Relaxed structures: Sc4TeS2

Biaxial strain was applied to Sc4TeS2 in the (010) plane. Positive strain is tensile. Indices refer to the conventional cell of the ordered crystal (Cmcm). The atoms and the rest of the lattice relaxed, so that the only stress is the imposed one.

Sc4TeS2 (Cmcm), relaxed in PBEsol (VASP):
{"group": "Cmcm", "cell": {"a": 3.711, "b": 11.99, "c": 12.412}, "sites": [["S", "8f", 0, 0.3654, 0.5596], ["Sc", "4a", 0, 0, 0], ["Sc", "4c", 0, 0.4223, 0.75], ["Sc", "8f", 0, 0.2671, 0.1149], ["Te", "4c", 0, 0.1047, 0.75]]}

Sc4TeS2 (Cmcm), +0.5% biaxial strain in the (010) plane, relaxed in r2SCAN (VASP):
{"group": "Cmcm", "cell": {"a": 3.77, "b": 12.166, "c": 12.551}, "sites": [["S", "8f", 0, 0.3655, 0.5591], ["Sc", "4a", 0, 0, 0], ["Sc", "4c", 0, 0.4216, 0.75], ["Sc", "8f", 0, 0.2663, 0.1157], ["Te", "4c", 0, 0.1036, 0.75]]}

Sc4TeS2 (Cmcm), +0.5% biaxial strain in the (010) plane, relaxed in PBEsol (VASP):
{"group": "Cmcm", "cell": {"a": 3.729, "b": 11.911, "c": 12.474}, "sites": [["S", "8f", 0, 0.3655, 0.56], ["Sc", "4a", 0, 0, 0], ["Sc", "4c", 0, 0.4218, 0.75], ["Sc", "8f", 0, 0.2674, 0.1144], ["Te", "4c", 0, 0.1053, 0.75]]}

Sc4TeS2 (Cmcm), +1% biaxial strain in the (010) plane, relaxed in r2SCAN (VASP):
{"group": "Cmcm", "cell": {"a": 3.789, "b": 12.091, "c": 12.613}, "sites": [["S", "8f", 0, 0.3656, 0.5595], ["Sc", "4a", 0, 0, 0], ["Sc", "4c", 0, 0.4211, 0.75], ["Sc", "8f", 0, 0.2666, 0.1152], ["Te", "4c", 0, 0.1041, 0.75]]}

Sc4TeS2 (Cmcm), +1% biaxial strain in the (010) plane, relaxed in PBEsol (VASP):
{"group": "Cmcm", "cell": {"a": 3.748, "b": 11.832, "c": 12.536}, "sites": [["S", "8f", 0, 0.3656, 0.5603], ["Sc", "4a", 0, 0, 0], ["Sc", "4c", 0, 0.4212, 0.75], ["Sc", "8f", 0, 0.2677, 0.1139], ["Te", "4c", 0, 0.1059, 0.75]]}

Sc4TeS2 (Cmcm), +1.5% biaxial strain in the (010) plane, relaxed in r2SCAN (VASP):
{"group": "Cmcm", "cell": {"a": 3.808, "b": 12.017, "c": 12.676}, "sites": [["S", "8f", 0, 0.3657, 0.5599], ["Sc", "4a", 0, 0, 0], ["Sc", "4c", 0, 0.4206, 0.75], ["Sc", "8f", 0, 0.2669, 0.1147], ["Te", "4c", 0, 0.1046, 0.75]]}

Sc4TeS2 (Cmcm), +1.5% biaxial strain in the (010) plane, relaxed in PBEsol (VASP):
{"group": "Cmcm", "cell": {"a": 3.766, "b": 11.754, "c": 12.598}, "sites": [["S", "8f", 0, 0.3657, 0.5606], ["Sc", "4a", 0, 0, 0], ["Sc", "4c", 0, 0.4206, 0.75], ["Sc", "8f", 0, 0.2679, 0.1134], ["Te", "4c", 0, 0.1064, 0.75]]}

Sc4TeS2 (Cmcm), +1.5% biaxial strain in the (010) plane, other dimensions held, relaxed in r2SCAN (VASP):
{"group": "Cmcm", "cell": {"a": 3.808, "b": 12.237, "c": 12.676}, "sites": [["S", "8f", 0, 0.3657, 0.5593], ["Sc", "4a", 0, 0, 0], ["Sc", "4c", 0, 0.4213, 0.75], ["Sc", "8f", 0, 0.2659, 0.1151], ["Te", "4c", 0, 0.104, 0.75]]}

Sc4TeS2 (Cmcm), +1.5% biaxial strain in the (010) plane, other dimensions held, relaxed in PBEsol (VASP):
{"group": "Cmcm", "cell": {"a": 3.766, "b": 11.991, "c": 12.598}, "sites": [["S", "8f", 0, 0.3657, 0.5601], ["Sc", "4a", 0, 0, 0], ["Sc", "4c", 0, 0.4218, 0.75], ["Sc", "8f", 0, 0.2669, 0.1137], ["Te", "4c", 0, 0.1061, 0.75]]}
